Relaxed structures: CsTlF3

In CsTlF3, a fraction x of the Cs atoms was replaced by K. Every composition used one cell of 10 atoms with 2 of these sites, and the atoms and the lattice relaxed.

CsKTl2F6 (F-43m), unstable to distortion according to a learned potential, relaxed in PBE (Quantum ESPRESSO) (doubtful):
{"group": "F-43m", "cell": {"a": 9.65}, "sites": [["Cs", "4d", 0.25, 0.25, 0.75], ["F", "24f", 0, 0, 0.2284], ["K", "4c", 0.25, 0.25, 0.25], ["Tl", "4a", 0, 0, 0], ["Tl", "4b", 0, 0, 0.5]]}

KTlF3 (Fm-3m), unstable to distortion according to a learned potential, relaxed in PBE (Quantum ESPRESSO):
{"group": "Fm-3m", "cell": {"a": 9.562}, "sites": [["F", "24e", 0, 0, 0.23], ["K", "8c", 0.25, 0.25, 0.25], ["Tl", "4a", 0, 0, 0], ["Tl", "4b", 0, 0, 0.5]]}
